Computed properties of Sc2Cd3SnO8 (Cm)

The starting structure is that of InGaZnO4 (R3m), with Ga replaced by equal parts of Cd and Sn and In replaced by Sc and Zn replaced by Cd in one ordered arrangement.

r2SCAN: meta-GGA DFT (VASP), gave the structure
PBEsol0: hybrid DFT (VASP), at the r2SCAN geometry
PBEsol: plane-wave DFT (VASP), relaxed for itself

Computing times, on virtual CPUs of a shared Intel Xeon server
Method | k-points | One run
r2SCAN (VASP) | 8×4×8 | not given
r2SCAN (GPAW) | 8×4×8 | 2.3 h on 8 CPUs
PBEsol (VASP) | 8×4×8 | not given
revTPSS (VASP) | 8×4×8 | not given
PBEsol0 (VASP) | 5×3×5 | not given
One run is the wall time to compute the 14-atom cell from scratch, at fixed geometry with those k-points, plus any analysis of its bands, orbitals and charges, which differs between methods.

The crystal is monoclinic, Cm (No. 8), with a = 18.430 Å, b = 3.363 Å, c = 6.381 Å, β = 98.8°. Its sites are O 2a (0.4374, 0, 0.033), 2a (0.0471, 0, 0.326), 2a (0.1860, 0, 0.066), 2a (0.3002, 0, 0.444), 2a (0.9684, 0, 0.641), 2a (0.5656, 0, 0.888), 2a (0.6460, 0, 0.587), 2a (0.7857, 0, 0.907); Sc 2a (0.0019, 0, 0.003), 2a (0.5255, 0, 0.533); Cd 2a (0.3319, 0, 0.132), 2a (0.1782, 0, 0.402), 2a (0.8504, 0, 0.642); Sn 2a (0.6758, 0, 0.897).

Property | Method and value
Band gap (eV) | r2SCAN gives 1.49, PBEsol0 gives 3.01, PBEsol gives 1.03
Formation energy (eV/atom) | r2SCAN gives −2.203, PBEsol gives −2.027
Volume per atom (Å³) | r2SCAN gives 13.96, PBEsol gives 13.83
Harmonic-mean electron mass (m_e) | r2SCAN gives 0.327, PBEsol gives 0.296
Harmonic-mean hole mass (m_e) | r2SCAN gives 3.53, PBEsol gives 3.69

In r2SCAN the gap is indirect; the valence edge is mainly O p; the conduction edge is mainly Cd s, O p and O s.

At 0 K, the machine-learned potential SevenNet-0+D3(BJ) finds no imaginary vibration in a supercell of 28 atoms.